Relaxed structures: Pd3Au

One point defect at a time was put into Pd3Au: Pd vacancy; Au vacancy. The perfect cell has 32 atoms. Its lattice was held, and the atoms relaxed.

Pd3Au (Pm-3m), relaxed in r2SCAN (VASP):
{"group": "Pm-3m", "cell": {"a": 3.967}, "sites": [["Au", "1a", 0, 0, 0], ["Pd", "3c", 0, 0.5, 0.5]]}

A neutral Pd vacancy in Pd3Au (Pm-3m), 32-atom cell, relaxed in r2SCAN (VASP):
{"group": "P4/mmm", "cell": {"a": 7.934, "c": 7.934}, "sites": [["Au", "4j", 0.2445, 0.2445, 0], ["Au", "4k", 0.2499, 0.2499, 0.5], ["Pd", "1b", 0, 0, 0.5], ["Pd", "1c", 0.5, 0.5, 0], ["Pd", "1d", 0.5, 0.5, 0.5], ["Pd", "2e", 0, 0.5, 0.5], ["Pd", "2f", 0, 0.5, 0], ["Pd", "8s", 0, 0.2461, 0.2483], ["Pd", "8t", 0.2487, 0.5, 0.2481]]}

A neutral Pd vacancy in Pd3Au (Pm-3m), 32-atom cell, relaxed in PBE (Quantum ESPRESSO):
{"group": "P4/mmm", "cell": {"a": 7.995, "c": 7.995}, "sites": [["Au", "4j", 0.2443, 0.2443, 0], ["Au", "4k", 0.2501, 0.2501, 0.5], ["Pd", "1b", 0, 0, 0.5], ["Pd", "1c", 0.5, 0.5, 0], ["Pd", "1d", 0.5, 0.5, 0.5], ["Pd", "2e", 0, 0.5, 0.5], ["Pd", "2f", 0, 0.5, 0], ["Pd", "8s", 0, 0.2467, 0.2488], ["Pd", "8t", 0.249, 0.5, 0.2479]]}

A neutral Au vacancy in Pd3Au (Pm-3m), 32-atom cell, relaxed in r2SCAN (VASP):
{"group": "Pm-3m", "cell": {"a": 7.934}, "sites": [["Au", "1b", 0.5, 0.5, 0.5], ["Au", "3c", 0, 0.5, 0.5], ["Au", "3d", 0, 0, 0.5], ["Pd", "12i", 0, 0.2449, 0.2449], ["Pd", "12j", 0.2488, 0.2488, 0.5]]}

A neutral Au vacancy in Pd3Au (Pm-3m), 32-atom cell, relaxed in PBE (Quantum ESPRESSO):
{"group": "Pm-3m", "cell": {"a": 7.995}, "sites": [["Au", "1b", 0.5, 0.5, 0.5], ["Au", "3c", 0, 0.5, 0.5], ["Au", "3d", 0, 0, 0.5], ["Pd", "12i", 0, 0.2452, 0.2452], ["Pd", "12j", 0.2489, 0.2489, 0.5]]}
